Relaxed structures: MgGa2SnO6

One point defect at a time was put into MgGa2SnO6: Ga-on-Mg antisite; Mg-on-Ga antisite; Sn vacancy. The perfect cell has 40 atoms. Its lattice was held, and the atoms relaxed.

MgGa2SnO6 (P-3m1), relaxed in r2SCAN (VASP):
{"group": "P-3m1", "cell": {"a": 3.145, "c": 13.799}, "sites": [["Ga", "2d", "1/3", "2/3", 0.2062], ["Mg", "1a", 0, 0, 0], ["O", "2c", 0, 0, 0.2508], ["O", "2d", "1/3", "2/3", 0.077], ["O", "2d", "1/3", "2/3", 0.4268], ["Sn", "1b", 0, 0, 0.5]]}

MgGa2SnO6 (P-3m1), relaxed in PBEsol (VASP):
{"group": "P-3m1", "cell": {"a": 3.144, "c": 13.819}, "sites": [["Ga", "2d", "1/3", "2/3", 0.794], ["Mg", "1a", 0, 0, 0], ["O", "2c", 0, 0, 0.2512], ["O", "2d", "1/3", "2/3", 0.5742], ["O", "2d", "1/3", "2/3", 0.9229], ["Sn", "1b", 0, 0, 0.5]]}

A neutral Ga-on-Mg antisite in MgGa2SnO6 (P-3m1), 40-atom cell, relaxed in r2SCAN (VASP):
{"group": "P-3m1", "cell": {"a": 6.29, "c": 13.799}, "sites": [["Ga", "1a", 0, 0, 0], ["Ga", "2d", "1/3", "2/3", 0.7954], ["Ga", "6i", 0.1654, 0.3307, 0.2087], ["Mg", "3e", 0, 0.5, 0], ["O", "2c", 0, 0, 0.2504], ["O", "2d", "1/3", "2/3", 0.5752], ["O", "2d", "1/3", "2/3", 0.9262], ["O", "6i", 0.0002, 0.5001, 0.2455], ["O", "6i", 0.1596, 0.3192, 0.0761], ["O", "6i", 0.1667, 0.3335, 0.4246], ["Sn", "1b", 0, 0, 0.5], ["Sn", "3f", 0, 0.5, 0.5]]}

A neutral Ga-on-Mg antisite in MgGa2SnO6 (P-3m1), 40-atom cell, relaxed in PBEsol (VASP):
{"group": "P-3m1", "cell": {"a": 6.288, "c": 13.819}, "sites": [["Ga", "1a", 0, 0, 0], ["Ga", "2d", "1/3", "2/3", 0.796], ["Ga", "6i", 0.1653, 0.3305, 0.2082], ["Mg", "3e", 0, 0.5, 0], ["O", "2c", 0, 0, 0.2509], ["O", "2d", "1/3", "2/3", 0.5761], ["O", "2d", "1/3", "2/3", 0.9264], ["O", "6i", 0.0002, 0.5001, 0.2458], ["O", "6i", 0.1597, 0.3193, 0.0759], ["O", "6i", 0.1667, 0.3335, 0.4238], ["Sn", "1b", 0, 0, 0.5], ["Sn", "3f", 0, 0.5, 0.5]]}

A neutral Mg-on-Ga antisite in MgGa2SnO6 (P-3m1), 40-atom cell, relaxed in r2SCAN (VASP):
{"group": "P3m1", "cell": {"a": 6.29, "c": 13.799}, "sites": [["Ga", "1c", "2/3", "1/3", 0.2063], ["Ga", "3d", 0.1666, 0.3331, 0.2085], ["Ga", "3d", 0.3385, 0.1693, 0.7901], ["Mg", "1a", 0, 0, 0.9983], ["Mg", "1b", "1/3", "2/3", 0.7819], ["Mg", "3d", 0.0013, 0.5007, 0.9989], ["O", "1a", 0, 0, 0.2525], ["O", "1a", 0, 0, 0.7519], ["O", "1b", "1/3", "2/3", 0.5765], ["O", "1b", "1/3", "2/3", 0.923], ["O", "1c", "2/3", "1/3", 0.0768], ["O", "1c", "2/3", "1/3", 0.4296], ["O", "3d", 0.1659, 0.3318, 0.0785], ["O", "3d", 0.1687, 0.3374, 0.4276], ["O", "3d", 0.3289, 0.1645, 0.5737], ["O", "3d", 0.332, 0.166, 0.9227], ["O", "3d", 0.5004, 0.0008, 0.2508], ["O", "3d", 0.5066, 0.0131, 0.7473], ["Sn", "1a", 0, 0, 0.4977], ["Sn", "3d", 0.5, 0.0001, 0.5037]]}

A neutral Mg-on-Ga antisite in MgGa2SnO6 (P-3m1), 40-atom cell, relaxed in PBEsol (VASP):
{"group": "P3m1", "cell": {"a": 6.288, "c": 13.819}, "sites": [["Ga", "1c", "2/3", "1/3", 0.2062], ["Ga", "3d", 0.1666, 0.3331, 0.2079], ["Ga", "3d", 0.3389, 0.1695, 0.7907], ["Mg", "1a", 0, 0, 0.9982], ["Mg", "1b", "1/3", "2/3", 0.7821], ["Mg", "3d", 0.0016, 0.5008, 0.9989], ["O", "1a", 0, 0, 0.2525], ["O", "1a", 0, 0, 0.7522], ["O", "1b", "1/3", "2/3", 0.5776], ["O", "1b", "1/3", "2/3", 0.9232], ["O", "1c", "2/3", "1/3", 0.0769], ["O", "1c", "2/3", "1/3", 0.4285], ["O", "3d", 0.1658, 0.3316, 0.0782], ["O", "3d", 0.1688, 0.3376, 0.4266], ["O", "3d", 0.3287, 0.1643, 0.5746], ["O", "3d", 0.3322, 0.1661, 0.923], ["O", "3d", 0.5003, 0.0006, 0.2509], ["O", "3d", 0.507, 0.0141, 0.7472], ["Sn", "1a", 0, 0, 0.4975], ["Sn", "3d", 0.5, 0.0001, 0.5036]]}

A neutral Sn vacancy in MgGa2SnO6 (P-3m1), 40-atom cell, spin-polarized, relaxed in r2SCAN (VASP):
{"group": "P-3m1", "cell": {"a": 6.29, "c": 13.799}, "sites": [["Ga", "2d", "1/3", "2/3", 0.7912], ["Ga", "6i", 0.1664, 0.3327, 0.2102], ["Mg", "1a", 0, 0, 0], ["Mg", "3e", 0, 0.5, 0], ["O", "2c", 0, 0, 0.2482], ["O", "2d", "1/3", "2/3", 0.5773], ["O", "2d", "1/3", "2/3", 0.9228], ["O", "6i", 0.0009, 0.5005, 0.7528], ["O", "6i", 0.1665, 0.333, 0.0782], ["O", "6i", 0.1827, 0.3655, 0.4182], ["Sn", "3f", 0, 0.5, 0.5]]}

A neutral Sn vacancy in MgGa2SnO6 (P-3m1), 40-atom cell, spin-polarized, relaxed in PBEsol (VASP):
{"group": "P-3m1", "cell": {"a": 6.288, "c": 13.819}, "sites": [["Ga", "2d", "1/3", "2/3", 0.7911], ["Ga", "6i", 0.1664, 0.3328, 0.2102], ["Mg", "1a", 0, 0, 0], ["Mg", "3e", 0, 0.5, 0], ["O", "2c", 0, 0, 0.2483], ["O", "2d", "1/3", "2/3", 0.5787], ["O", "2d", "1/3", "2/3", 0.9228], ["O", "6i", 0.0009, 0.5004, 0.7529], ["O", "6i", 0.1665, 0.333, 0.0782], ["O", "6i", 0.1828, 0.3656, 0.4175], ["Sn", "3f", 0, 0.5, 0.5]]}
